Relaxed structures: MoRu

Films of MoRu with (11-20) faces were cut to different thicknesses. Each has the bulk's composition, and bare surfaces. The in-plane lattice was held at the bulk's, and all atoms relaxed.

The (11-20) surface of MoRu (P-6m2), 4.1 Å film, relaxed in r2SCAN:
6
Lattice="4.4252 0 0 0 4.7688 0 0 0 15.7395" pbc="T T F"
Mo 2.213 0.89 6.639
Ru 0 2.32 6.614
Ru 0 0.034 7.87
Mo 2.213 3.083 7.87
Mo 2.213 0.89 9.1
Ru 0 2.32 9.126

The (11-20) surface of MoRu (P-6m2), 5.5 Å film, relaxed in r2SCAN:
8
Lattice="4.4252 0 0 0 4.7688 0 0 0 17.1092" pbc="T T F"
Mo 2.213 0.875 6.672
Ru 0 2.311 6.704
Mo 2.213 3.179 7.831
Ru 0 4.763 7.788
Mo 2.213 0.795 9.279
Ru 0 2.378 9.321
Mo 2.213 3.259 10.437
Ru 0 4.695 10.405

The (11-20) surface of MoRu (P-6m2), 6.8 Å film, relaxed in r2SCAN:
10
Lattice="4.4252 0 0 0 4.7688 0 0 0 18.4789" pbc="T T F"
Mo 2.213 0.884 6.593
Ru 0 2.299 6.612
Mo 2.213 3.12 7.813
Ru 0 0.027 7.851
Mo 2.213 0.797 9.239
Ru 0 2.439 9.239
Ru 0 0.027 10.627
Mo 2.213 3.12 10.666
Mo 2.213 0.884 11.886
Ru 0 2.299 11.867

The (11-20) surface of MoRu (P-6m2), 8.2 Å film, relaxed in r2SCAN:
12
Lattice="4.4252 0 0 0 4.7688 0 0 0 19.8486" pbc="T T F"
Mo 2.213 0.883 6.622
Ru 0 2.311 6.622
Ru 0 0.036 7.827
Mo 2.213 3.117 7.794
Mo 2.213 0.801 9.226
Ru 0 2.39 9.228
Ru 0 0.005 10.62
Mo 2.213 3.185 10.623
Ru 0 2.42 12.022
Mo 2.213 0.733 12.054
Mo 2.213 3.268 13.227
Ru 0 4.696 13.227
